Relaxed structures: VO2

In VO2, every V atom was replaced by Si or Mo. Each began in the structure of VO2, and the atoms and the lattice relaxed within its symmetry.

MoO2 (P42/mnm), held on the lattice of VO2, relaxed in PBE (VASP):
{"group": "P4_2/mnm", "cell": {"a": 4.588, "c": 2.843}, "sites": [["Mo", "2a", 0, 0, 0], ["O", "4f", 0.2106, 0.7894, 0.5]]}
